Relaxed structures: Sr2CuO2ClBr

In Sr2CuO2ClBr, every Sr atom was replaced by Ba or Pb. Each began in the structure of Sr2CuO2ClBr, and the atoms and the lattice relaxed within its symmetry.

Sr2CuO2ClBr (I4mm), relaxed in PBEsol (VASP):
{"group": "I4mm", "cell": {"a": 3.94, "c": 16.507}, "sites": [["Br", "2a", 0, 0, 0.5877], ["Cl", "2a", 0, 0, 0.2284], ["Cu", "2a", 0, 0, 0.4002], ["O", "4b", 0, 0.5, 0.4006], ["Sr", "2a", 0, 0, 0.0005], ["Sr", "2a", 0, 0, 0.7972]]}

Sr2CuO2ClBr (I4mm), relaxed in GAM (VASP):
{"group": "I4mm", "cell": {"a": 4.048, "c": 17.459}, "sites": [["Br", "2a", 0, 0, 0.5846], ["Cl", "2a", 0, 0, 0.2328], ["Cu", "2a", 0, 0, 0.4001], ["O", "4b", 0, 0.5, 0.4005], ["Sr", "2a", 0, 0, 0.7997], ["Sr", "2a", 0, 0, 0.9969]]}

Sr2CuO2ClBr (I4mm), relaxed in AM05 (SIESTA):
{"group": "I4mm", "cell": {"a": 3.964, "c": 16.731}, "sites": [["Br", "2a", 0, 0, 0.5861], ["Cl", "2a", 0, 0, 0.2301], ["Cu", "2a", 0, 0, 0.4001], ["O", "4b", 0, 0.5, 0.4005], ["Sr", "2a", 0, 0, 0.7987], ["Sr", "2a", 0, 0, 0.9992]]}

Ba2CuO2ClBr (I4mm), relaxed in PBEsol (VASP):
{"group": "I4mm", "cell": {"a": 4.066, "c": 17.197}, "sites": [["Ba", "2a", 0, 0, 0.0041], ["Ba", "2a", 0, 0, 0.7937], ["Br", "2a", 0, 0, 0.5903], ["Cl", "2a", 0, 0, 0.2267], ["Cu", "2a", 0, 0, 0.3994], ["O", "4b", 0, 0.5, 0.4005]]}

Ba2CuO2ClBr (I4mm), relaxed in GAM (VASP):
{"group": "I4mm", "cell": {"a": 4.211, "c": 17.958}, "sites": [["Ba", "2a", 0, 0, 0.0017], ["Ba", "2a", 0, 0, 0.7945], ["Br", "2a", 0, 0, 0.5887], ["Cl", "2a", 0, 0, 0.2302], ["Cu", "2a", 0, 0, 0.3991], ["O", "4b", 0, 0.5, 0.4004]]}

Ba2CuO2ClBr (I4mm), relaxed in AM05 (SIESTA):
{"group": "I4mm", "cell": {"a": 4.101, "c": 17.434}, "sites": [["Ba", "2a", 0, 0, 0.003], ["Ba", "2a", 0, 0, 0.7948], ["Br", "2a", 0, 0, 0.5892], ["Cl", "2a", 0, 0, 0.2284], ["Cu", "2a", 0, 0, 0.3991], ["O", "4b", 0, 0.5, 0.4004]]}

Pb2CuO2ClBr (I4mm), relaxed in PBEsol (VASP):
{"group": "I4mm", "cell": {"a": 3.959, "c": 16.664}, "sites": [["Br", "2a", 0, 0, 0.5864], ["Cl", "2a", 0, 0, 0.2298], ["Cu", "2a", 0, 0, 0.3997], ["O", "4b", 0, 0.5, 0.4003], ["Pb", "2a", 0, 0, 0.0019], ["Pb", "2a", 0, 0, 0.7969]]}

Pb2CuO2ClBr (I4mm), relaxed in GAM (VASP):
{"group": "I4mm", "cell": {"a": 4.088, "c": 17.891}, "sites": [["Br", "2a", 0, 0, 0.5818], ["Cl", "2a", 0, 0, 0.2352], ["Cu", "2a", 0, 0, 0.3996], ["O", "4b", 0, 0.5, 0.4], ["Pb", "2a", 0, 0, 0.8009], ["Pb", "2a", 0, 0, 0.9977]]}

Pb2CuO2ClBr (I4mm), relaxed in AM05 (SIESTA):
{"group": "I4mm", "cell": {"a": 3.986, "c": 16.983}, "sites": [["Br", "2a", 0, 0, 0.5841], ["Cl", "2a", 0, 0, 0.2321], ["Cu", "2a", 0, 0, 0.3996], ["O", "4b", 0, 0.5, 0.4001], ["Pb", "2a", 0, 0, 0.0001], ["Pb", "2a", 0, 0, 0.799]]}

Ba2CuO2ClBr (I4mm), held on the lattice of Sr2CuO2ClBr, relaxed in r2SCAN (VASP):
{"group": "I4mm", "cell": {"a": 3.97, "c": 16.808}, "sites": [["Ba", "2a", 0, 0, 0.0082], ["Ba", "2a", 0, 0, 0.7916], ["Br", "2a", 0, 0, 0.5945], ["Cl", "2a", 0, 0, 0.2188], ["Cu", "2a", 0, 0, 0.4004], ["O", "4b", 0, 0.5, 0.4008]]}

Ba2CuO2ClBr (I4mm), held on the lattice of Sr2CuO2ClBr, relaxed in PBEsol (VASP):
{"group": "I4mm", "cell": {"a": 3.94, "c": 16.507}, "sites": [["Ba", "2a", 0, 0, 0.0092], ["Ba", "2a", 0, 0, 0.7911], ["Br", "2a", 0, 0, 0.5946], ["Cl", "2a", 0, 0, 0.218], ["Cu", "2a", 0, 0, 0.4006], ["O", "4b", 0, 0.5, 0.4009]]}

Ba2CuO2ClBr (I4mm), held on the lattice of Sr2CuO2ClBr, relaxed in GAM (VASP):
{"group": "I4mm", "cell": {"a": 4.047, "c": 17.467}, "sites": [["Ba", "2a", 0, 0, 0.0058], ["Ba", "2a", 0, 0, 0.7923], ["Br", "2a", 0, 0, 0.5936], ["Cl", "2a", 0, 0, 0.2226], ["Cu", "2a", 0, 0, 0.3999], ["O", "4b", 0, 0.5, 0.4006]]}

Ba2CuO2ClBr (I4mm), held on the lattice of Sr2CuO2ClBr, relaxed in AM05 (SIESTA):
{"group": "I4mm", "cell": {"a": 3.964, "c": 16.755}, "sites": [["Ba", "2a", 0, 0, 0.0084], ["Ba", "2a", 0, 0, 0.7918], ["Br", "2a", 0, 0, 0.5943], ["Cl", "2a", 0, 0, 0.2185], ["Cu", "2a", 0, 0, 0.4005], ["O", "4b", 0, 0.5, 0.4009]]}
